Relaxed structures: Hf4NiAl

One point defect at a time was put into Hf4NiAl: Al-on-Ni antisite; Hf-on-Ni antisite. The perfect cell has 24 atoms. Its lattice was held, and the atoms relaxed.

A neutral Al-on-Ni antisite in Hf4NiAl (I422), 24-atom cell, relaxed in r2SCAN (VASP):
{"group": "I422", "cell": {"a": 9.495, "c": 10.007}, "sites": [["Al", "2a", 0, 0, 0], ["Al", "4c", 0, 0.5, 0], ["Al", "4e", 0, 0, 0.2568], ["Hf", "16k", 0.0954, 0.2535, 0.1275], ["Hf", "16k", 0.0967, 0.2508, 0.6231], ["Ni", "2b", 0, 0, 0.5], ["Ni", "4d", 0, 0.5, 0.25]]}

A neutral Al-on-Ni antisite in Hf4NiAl (I422), 24-atom cell, relaxed in PBEsol (VASP):
{"group": "I422", "cell": {"a": 9.466, "c": 9.842}, "sites": [["Al", "2a", 0, 0, 0], ["Al", "4c", 0, 0.5, 0], ["Al", "4e", 0, 0, 0.2572], ["Hf", "16k", 0.0957, 0.2537, 0.1276], ["Hf", "16k", 0.0971, 0.2509, 0.6232], ["Ni", "2b", 0, 0, 0.5], ["Ni", "4d", 0, 0.5, 0.25]]}

A neutral Hf-on-Ni antisite in Hf4NiAl (I422), 24-atom cell, relaxed in r2SCAN (VASP):
{"group": "I422", "cell": {"a": 9.495, "c": 10.007}, "sites": [["Al", "4c", 0, 0.5, 0], ["Al", "4e", 0, 0, 0.2653], ["Hf", "2a", 0, 0, 0], ["Hf", "16k", 0.0953, 0.2502, 0.6219], ["Hf", "16k", 0.096, 0.2591, 0.1301], ["Ni", "2b", 0, 0, 0.5], ["Ni", "4d", 0, 0.5, 0.25]]}

A neutral Hf-on-Ni antisite in Hf4NiAl (I422), 24-atom cell, relaxed in PBEsol (VASP):
{"group": "I422", "cell": {"a": 9.466, "c": 9.842}, "sites": [["Al", "4c", 0, 0.5, 0], ["Al", "4e", 0, 0, 0.2656], ["Hf", "2a", 0, 0, 0], ["Hf", "16k", 0.0957, 0.2585, 0.1301], ["Hf", "16k", 0.0958, 0.2502, 0.6218], ["Ni", "2b", 0, 0, 0.5], ["Ni", "4d", 0, 0.5, 0.25]]}
